Computed properties of Mo2Ga (P63/mmc)

This crystal was built from Ti2Ga (P63/mmc) by replacing Ti by Mo.

Method
We optimised the atoms and lattice with plane-wave PBE in VASP, keeping the symmetry. For comparison we relaxed it with the machine-learned potential PET-MAD-S 1.6.

Computing times, on virtual CPUs of a shared server
Method | k-points | One run
PBE (VASP) | 9×9×7 | not given
r2SCAN (GPAW) | 9×9×7 | 1.9 min on 4 CPUs
PET-MAD-S 1.6 | n/a | under 1 s on 1 CPU
One run is the wall time to compute the 6-atom cell from scratch, at fixed geometry with those k-points, plus any analysis of its bands, orbitals and charges, which differs between methods.

A machine-learned potential finds that this structure, once disturbed, distorts and gains at least 41 meV per atom. The plasma energy is the unscreened one, from the bands' slopes on the Fermi surface, which was sampled on a fine grid of its own, and not on the k-mesh. It is not the plasmon's energy, which is shifted by transitions between bands. Among metals that have been measured, Drude fits to optical data mostly come within 10% of such values for simple and noble metals. They are up to about 40% lower for transition metals and their compounds, and lower still for strongly correlated ones. The mean over directions is a root mean square. The product ρλ of resistivity and mean free path follows from the Fermi surface alone, which was sampled on a fine grid of its own, and not on the k-mesh. It assumes one mean free path λ for all electrons, and gives neither ρ nor λ by itself. The smaller it is, the less resistivity a thin film's or wire's surfaces add. As a guide to real films it is rough: among metals that have been measured, fits to resistivity against thickness match it for some, and are larger for most, at times tenfold. The mean over directions is a harmonic one, and can be far from the value in any one direction: here the values in the basal plane and along c differ by a factor of up to 1.7.

Structure
The crystal is hexagonal (P63/mmc). Its primitive cell in JSON:
{"lattice_angstrom": [[4.5034, 0.0, 0.0], [-2.2517, 3.9, 0.0], [0.0, 0.0, 5.2749]], "species": ["Mo", "Mo", "Mo", "Mo", "Ga", "Ga"], "fractional": [[0.6667, 0.3333, 0.25], [0.3333, 0.6667, 0.75], [0.0, 0.0, 0.0], [0.0, 0.0, 0.5], [0.6667, 0.3333, 0.75], [0.3333, 0.6667, 0.25]]}

Properties
Formation energy (eV/atom): PBE gives 0.109, PET-MAD-S 1.6 gives 0.120
Volume per atom (Å³): PBE gives 15.44, PET-MAD-S 1.6 gives 15.19
Drude plasma energy (mean over directions), in eV: PBE gives 4.40
Resistivity times mean free path, ρλ (mean over directions), in 10⁻¹⁶ Ω m²: PBE gives 9.9

It has no band gap in PBE, and the states at the Fermi level are mainly Mo d.

Stability
At 0 K, PBE finds it unstable, with imaginary vibration at the zone centre (down to 77i cm⁻¹). In PBE it is unstable against its elements.